Relaxed structures: Ge2Sb2S5

In a sheet of Ge2Sb2S5, every Sb atom was replaced by Sc, In or Bi. Each began in the structure of Ge2Sb2S5, and the atoms and the in-plane lattice relaxed within its symmetry.

A sheet of Ge2Sb2S5, relaxed in r2SCAN (VASP):
9
Lattice="3.8613 0 0 -1.9306 3.344 0 0 0 25.7748" pbc="T T F"
S 0 2.229 6.531
Sb 0 0 7.959
S 1.931 1.115 9.809
Ge 0 2.229 11.329
S 0 0 12.887
Ge 1.931 1.115 14.446
S 0 2.229 15.966
Sb 0 0 17.816
S 1.931 1.115 19.244

A sheet of Ge2Sb2S5, relaxed in PBEsol (VASP):
9
Lattice="3.8242 0 0 -1.9121 3.3118 0 0 0 25.7748" pbc="T T F"
S 0 2.208 6.566
Sb 0 0 8.008
S 1.912 1.104 9.84
Ge 0 2.208 11.344
S 0 0 12.887
Ge 1.912 1.104 14.43
S 0 2.208 15.934
Sb 0 0 17.766
S 1.912 1.104 19.208

A sheet of Ge2Sb2S5, relaxed in TPSS (VASP):
9
Lattice="3.8793 0 0 -1.9396 3.3595 0 0 0 25.7748" pbc="T T F"
S 0 2.24 6.494
Sb 0 0 7.931
S 1.94 1.12 9.786
Ge 0 2.24 11.318
S 0 0 12.887
Ge 1.94 1.12 14.457
S 0 2.24 15.989
Sb 0 0 17.844
S 1.94 1.12 19.28

A sheet of Ge2Sb2S5, relaxed in LDA (CP2K):
9
Lattice="3.7982 0 0 -1.8991 3.2894 0 0 0 25.7748" pbc="T T F"
S 0 2.193 6.596
Sb 0 0 8.048
S 1.899 1.096 9.886
Ge 0 2.193 11.36
S 0 0 12.887
Ge 1.899 1.096 14.415
S 0 2.193 15.888
Sb 0 0 17.727
S 1.899 1.096 19.179

A sheet of Ge2Sc2S5, relaxed in r2SCAN (VASP):
9
Lattice="3.7749 0 0 -1.8875 3.2692 0 0 0 25.7691" pbc="T T F"
S 0 2.179 6.828
Sc 0 0 8.013
S 1.887 1.09 9.724
Ge 0 2.179 11.321
S 0 0 12.885
Ge 1.887 1.09 14.448
S 0 2.179 16.045
Sc 0 0 17.757
S 1.887 1.09 18.942

A sheet of Ge2In2S5, unstable to distortion according to a learned potential, relaxed in r2SCAN (VASP):
9
Lattice="3.8234 0 0 -1.9117 3.3111 0 0 0 25.8972" pbc="T T F"
S 0 2.207 6.86
In 0 0 8.07
S 1.912 1.104 9.865
Ge 0 2.207 11.397
S 0 0 12.949
Ge 1.912 1.104 14.5
S 0 2.207 16.032
In 0 0 17.827
S 1.912 1.104 19.037

A sheet of Ge2In2S5, unstable to distortion according to a learned potential, relaxed in PBEsol (VASP):
9
Lattice="3.7949 0 0 -1.8974 3.2864 0 0 0 25.8972" pbc="T T F"
S 0 2.191 6.909
In 0 0 8.133
S 1.897 1.095 9.914
Ge 0 2.191 11.416
S 0 0 12.949
Ge 1.897 1.095 14.481
S 0 2.191 15.983
In 0 0 17.764
S 1.897 1.095 18.988

A sheet of Ge2Bi2S5, unstable to distortion according to a learned potential, relaxed in r2SCAN (VASP):
9
Lattice="3.9371 0 0 -1.9686 3.4097 0 0 0 26.4328" pbc="T T F"
S 0 2.273 6.778
Bi 0 0 8.252
S 1.969 1.137 10.186
Ge 0 2.273 11.687
S 0 0 13.216
Ge 1.969 1.137 14.746
S 0 2.273 16.247
Bi 0 0 18.181
S 1.969 1.137 19.655

A sheet of Ge2Bi2S5, unstable to distortion according to a learned potential, relaxed in PBEsol (VASP):
9
Lattice="3.8952 0 0 -1.9476 3.3733 0 0 0 26.4328" pbc="T T F"
S 0 2.249 6.814
Bi 0 0 8.304
S 1.948 1.124 10.223
Ge 0 2.249 11.705
S 0 0 13.216
Ge 1.948 1.124 14.728
S 0 2.249 16.21
Bi 0 0 18.129
S 1.948 1.124 19.619

A sheet of Ge2Bi2S5, unstable to distortion according to a learned potential, relaxed in TPSS (VASP):
9
Lattice="3.9542 0 0 -1.9771 3.4244 0 0 0 26.4328" pbc="T T F"
S 0 2.283 6.758
Bi 0 0 8.243
S 1.977 1.141 10.17
Ge 0 2.283 11.68
S 0 0 13.216
Ge 1.977 1.141 14.753
S 0 2.283 16.262
Bi 0 0 18.19
S 1.977 1.141 19.675

A sheet of Ge2Bi2S5, unstable to distortion according to a learned potential, relaxed in LDA (CP2K):
9
Lattice="3.8664 0 0 -1.9332 3.3484 0 0 0 26.4328" pbc="T T F"
S 0 2.232 6.847
Bi 0 0 8.35
S 1.933 1.116 10.263
Ge 0 2.232 11.716
S 0 0 13.216
Ge 1.933 1.116 14.717
S 0 2.232 16.17
Bi 0 0 18.083
S 1.933 1.116 19.586
